ZrNb7N8 (Cmmm)

This crystal was derived from TiNb7N8 (Cmmm; itself made from NbN by substitution) by replacing Ti by Zr.

Method
r2SCAN: meta-GGA DFT (VASP), gave the structure
PBEsol: plane-wave DFT (VASP), relaxed for itself
PET-OMAD-S: machine-learned potential, relaxed for itself

Computing times, on virtual CPUs of a shared AMD EPYC server
Method | k-points | One run
r2SCAN (VASP) | 5×5×10 | not given
r2SCAN (GPAW) | 5×5×10 | 19 min on 8 CPUs
PBEsol (VASP) | 5×5×10 | not given
revTPSS (VASP) | 5×5×10 | not given
PET-OMAD-S | n/a | under 1 s on 1 CPU
One run is the wall time to compute the 16-atom cell from scratch, at fixed geometry with those k-points, plus any analysis of its bands, orbitals and charges, which differs between methods.

A machine-learned potential finds that this structure, once disturbed, distorts and gains at least 53 meV per atom. The density of states is a broadened average over interpolated bands, and can be 20% or more from the value at the Fermi level itself. The k-mesh alone can make changes of about 3% in the density of states, so its trend here is hardly resolved.

Structure
The crystal is orthorhombic (Cmmm). Its primitive cell in POSCAR format:
ZrNb7N8
1.0
3.1295 -8.9105 0
3.1295 8.9105 0
0 0 3.1283
N Zr Nb
8 1 7
Direct
0 0.5 0
0.1223 0.8777 0.5
0.2534 0.2534 0
0.372 0.628 0.5
0.5 0 0
0.628 0.372 0.5
0.7466 0.7466 0
0.8777 0.1223 0.5
0 0 0.5
0.8759 0.6227 0
0.1241 0.3773 0
0.2426 0.7574 0.5
0.3773 0.1241 0
0.5 0.5 0.5
0.6227 0.8759 0
0.7574 0.2426 0.5

Properties
Property | Method and value
Formation energy (eV/atom) | r2SCAN gives −1.262, PBEsol gives −1.308, PET-OMAD-S gives −1.278
Volume per atom (Å³) | r2SCAN gives 10.90, PBEsol gives 10.64, PET-OMAD-S gives 10.64
Bulk modulus (GPa) | PET-OMAD-S gives 296
Density of states within 0.4 eV of E_F (states/eV per atom) | r2SCAN gives 0.43, PBEsol gives 0.45

It has no band gap in r2SCAN, and the states at the Fermi level are mainly Nb d.

Stability
At 0 K, PET-OMAD-S finds it unstable, with imaginary vibration at the zone centre (down to 226i cm⁻¹).